Relaxed structures: CaPd2P2

In CaPd2P2, one Ca atom in 6 was replaced by Zr, Ba or Ta. All runs used one cell of 30 atoms, in which the atoms and the lattice relaxed.

CaPd2P2 (P2/m), relaxed in r2SCAN:
{"group": "P2/m", "cell": {"a": 4.105, "b": 4.103, "c": 5.005, "beta": 90.09}, "sites": [["Ca", "1a", 0, 0, 0], ["P", "2n", 0.4997, 0.5, 0.2194], ["Pd", "1f", 0, 0.5, 0.5], ["Pd", "1g", 0.5, 0, 0.5]]}

CaPd2P2 (P2/m), relaxed in PBEsol:
{"group": "P2/m", "cell": {"a": 4.073, "b": 4.072, "c": 4.965, "beta": 90.1}, "sites": [["Ca", "1a", 0, 0, 0], ["P", "2n", 0.4996, 0.5, 0.2218], ["Pd", "1f", 0, 0.5, 0.5], ["Pd", "1g", 0.5, 0, 0.5]]}

Zr substituting for Ca in CaPd2P2 (P2/m), 1 in 6, relaxed in r2SCAN:
{"group": "C2/m", "cell": {"a": 12.939, "b": 8.119, "c": 10.892, "beta": 119.22}, "sites": [["Ca", "2b", 0, 0.5, 0], ["Ca", "4i", 0.1657, 0.5, 0.6662], ["Ca", "4i", 0.1693, 0, 0.6691], ["P", "8j", 0.0364, 0.25, 0.4275], ["P", "8j", 0.1269, 0.2458, 0.2349], ["P", "8j", 0.1976, 0.2427, 0.0909], ["Pd", "4f", 0.25, 0.25, 0.5], ["Pd", "4i", 0.0812, 0.5, 0.329], ["Pd", "4i", 0.0826, 0, 0.3263], ["Pd", "4i", 0.2494, 0.5, 0.9988], ["Pd", "8j", 0.084, 0.2459, 0.8365], ["Zr", "2a", 0, 0, 0]]}

Zr substituting for Ca in CaPd2P2 (P2/m), 1 in 6, relaxed in PBEsol:
{"group": "C2/m", "cell": {"a": 12.824, "b": 8.054, "c": 10.805, "beta": 119.18}, "sites": [["Ca", "2b", 0, 0.5, 0], ["Ca", "4i", 0.1666, 0.5, 0.6669], ["Ca", "4i", 0.1698, 0, 0.6688], ["P", "8j", 0.0367, 0.2501, 0.4269], ["P", "8j", 0.1267, 0.2463, 0.236], ["P", "8j", 0.1979, 0.2423, 0.0901], ["Pd", "4f", 0.25, 0.25, 0.5], ["Pd", "4i", 0.0809, 0.5, 0.3296], ["Pd", "4i", 0.0821, 0, 0.3273], ["Pd", "4i", 0.2486, 0.5, 0.0004], ["Pd", "8j", 0.0846, 0.2457, 0.8353], ["Zr", "2a", 0, 0, 0]]}

Ba substituting for Ca in CaPd2P2 (P2/m), 1 in 6, relaxed in r2SCAN:
{"group": "C2/m", "cell": {"a": 13.023, "b": 8.286, "c": 10.887, "beta": 118.03}, "sites": [["Ba", "2a", 0, 0, 0], ["Ca", "2b", 0, 0.5, 0], ["Ca", "4i", 0.1662, 0, 0.6657], ["Ca", "4i", 0.1684, 0.5, 0.6663], ["P", "8j", 0.0364, 0.2505, 0.4273], ["P", "8j", 0.1331, 0.2556, 0.2447], ["P", "8j", 0.2075, 0.2561, 0.096], ["Pd", "4f", 0.25, 0.25, 0.5], ["Pd", "4i", 0.0828, 0, 0.3437], ["Pd", "4i", 0.0838, 0.5, 0.3393], ["Pd", "4i", 0.2468, 0.5, 0], ["Pd", "8j", 0.084, 0.255, 0.8271]]}

Ba substituting for Ca in CaPd2P2 (P2/m), 1 in 6, relaxed in PBEsol:
{"group": "C2/m", "cell": {"a": 12.914, "b": 8.217, "c": 10.788, "beta": 118.05}, "sites": [["Ba", "2a", 0, 0, 0], ["Ca", "2b", 0, 0.5, 0], ["Ca", "4i", 0.1668, 0, 0.6663], ["Ca", "4i", 0.1685, 0.5, 0.6667], ["P", "8j", 0.0371, 0.2503, 0.4266], ["P", "8j", 0.1315, 0.2543, 0.2447], ["P", "8j", 0.2067, 0.2547, 0.0939], ["Pd", "4f", 0.25, 0.25, 0.5], ["Pd", "4i", 0.083, 0, 0.3422], ["Pd", "4i", 0.0836, 0.5, 0.3387], ["Pd", "4i", 0.2472, 0.5, 0.0002], ["Pd", "8j", 0.0841, 0.2544, 0.8278]]}

Ta substituting for Ca in CaPd2P2 (P2/m), 1 in 6, relaxed in r2SCAN:
30
Lattice="3.9169 4.0851 -5.0975 3.9733 -4.1502 -5.1053 -7.9982 4.169 -5.1679" pbc="T T T"
Pd -2.029 4.093 -12.472
P 1.903 1.951 -11.364
P -2.199 2.032 -11.317
P -2.12 6.092 -11.22
Ca -0.041 4.01 -10.177
P 1.921 1.96 -9.153
P -2.191 1.975 -9.15
P -2.074 6.114 -9.068
Pd -2.184 -0.058 -7.811
Pd 3.931 1.885 -7.759
Pd -2.091 4.054 -7.759
Pd 2.022 -0.13 -7.739
Pd -0.066 1.976 -7.708
Pd -4.132 2.117 -7.678
Pd 2.153 4.075 -7.672
Pd -0.021 6.076 -7.707
Pd -4.152 6.065 -7.639
Pd -6.369 4.063 -7.145
P 2.063 -2.055 -6.262
P -2.049 2.005 -6.271
P 1.987 2.059 -6.344
Ca 0 -0.047 -5.228
Ca -0.025 4.123 -5.236
Ta 3.656 -3.528 -5.093
Ca -4.043 4.074 -5.096
Ca 3.829 0.059 -5.027
P 2.343 2.675 -4.223
P -1.935 2.005 -4.077
P 1.953 -1.94 -4.01
Pd 0.204 2.08 -2.965

Ta substituting for Ca in CaPd2P2 (P2/m), 1 in 6, relaxed in PBEsol:
30
Lattice="3.8971 4.0407 -5.0422 3.9392 -4.0991 -5.0558 -7.9342 4.1035 -5.1099" pbc="T T T"
Pd -2.009 4.048 -12.363
P 1.904 1.948 -11.255
P -2.189 1.994 -11.207
P -2.128 6.047 -11.124
Ca -0.038 3.974 -10.077
P -2.144 1.972 -9.044
P 1.914 1.951 -9.043
P -2.072 6.06 -8.975
Pd -2.201 -0.055 -7.755
Pd 3.91 1.886 -7.655
Pd -2.058 4.016 -7.668
Pd 2.003 -0.113 -7.647
Pd -0.067 1.947 -7.629
Pd -4.084 2.087 -7.585
Pd 2.123 4.028 -7.582
Pd -0.024 6.028 -7.62
Pd -4.107 5.983 -7.547
Pd -6.222 4.021 -7.186
P 1.962 2.017 -6.272
P 2.082 -2.06 -6.212
P -2.03 1.981 -6.212
Ca -0.013 4.076 -5.17
Ca 0.025 -0.056 -5.149
Ta 3.665 -3.581 -5.014
Ca 3.811 0.025 -4.981
Ca -4.002 4.032 -5.044
P 2.273 2.56 -4.135
P 1.958 -1.988 -3.956
P -1.944 1.984 -4.019
Pd 0.167 2.06 -2.896
